Relaxed structures: VSi2

The outermost plane of V on both faces of a (0001) film of VSi2 was replaced by Ti, Nb or Mo. The film has 15 atoms in its cell. They relaxed, at the in-plane lattice that an earlier step gave it.

A (0001) film of VSi2, about 11 Å thick, relaxed in PBEsol (GPAW) (doubtful):
15
Lattice="4.5256 0 0 -2.2628 3.9193 0 0 0 21.4421" pbc="T T F"
Si 0.026 1.338 6.432
Si 2.237 2.581 6.432
V 2.263 0 6.566
Si 3.423 0.64 8.592
V 1.131 1.96 8.623
Si -1.161 3.28 8.592
Si 1.111 0.642 10.721
V -1.131 1.96 10.721
Si 1.151 3.278 10.721
V 2.263 0 12.819
Si -0.003 1.274 12.85
Si 2.266 2.645 12.85
V 1.131 1.96 14.876
Si 3.354 0.647 15.01
Si -1.091 3.272 15.01

A (0001) film of VSi2, about 11 Å thick, with Ti for the outermost V, relaxed in PBEsol (GPAW) (doubtful):
15
Lattice="4.5256 0 0 -2.2628 3.9193 0 0 0 21.5473" pbc="T T F"
Ti 2.263 0 6.428
Si 0.025 1.329 6.53
Si 2.238 2.591 6.53
Si 3.403 0.635 8.646
Si -1.14 3.285 8.646
V 1.131 1.96 8.677
Si 1.107 0.639 10.774
V -1.131 1.96 10.774
Si 1.156 3.28 10.774
V 2.263 0 12.87
Si 0.012 1.29 12.901
Si 2.251 2.629 12.901
Si 3.363 0.643 15.018
Si -1.1 3.276 15.018
Ti 1.131 1.96 15.119

A (0001) film of VSi2, about 11 Å thick, with Nb for the outermost V, relaxed in PBEsol (GPAW) (doubtful):
15
Lattice="4.5256 0 0 -2.2628 3.9193 0 0 0 21.5473" pbc="T T F"
Nb 2.263 0 6.474
Si 0.028 1.327 6.497
Si 2.235 2.592 6.497
Si 3.42 0.635 8.656
V 1.131 1.96 8.68
Si -1.158 3.284 8.656
Si 1.111 0.641 10.774
V -1.131 1.96 10.774
Si 1.152 3.278 10.774
V 2.263 0 12.867
Si 0.003 1.274 12.891
Si 2.26 2.645 12.891
Si 3.363 0.64 15.05
Nb 1.131 1.96 15.074
Si -1.1 3.28 15.05

A (0001) film of VSi2, about 11 Å thick, with Mo for the outermost V, relaxed in PBEsol (GPAW) (doubtful):
15
Lattice="4.5256 0 0 -2.2628 3.9193 0 0 0 21.5473" pbc="T T F"
Si 0.03 1.337 6.451
Si 2.233 2.583 6.451
Mo 2.263 0 6.626
Si 3.446 0.643 8.656
V 1.131 1.96 8.678
Si -1.183 3.276 8.656
Si 1.114 0.643 10.774
V -1.131 1.96 10.774
Si 1.149 3.276 10.774
V 2.263 0 12.87
Si -0.018 1.256 12.891
Si 2.28 2.663 12.891
Mo 1.131 1.96 14.921
Si 3.353 0.642 15.096
Si -1.09 3.277 15.096
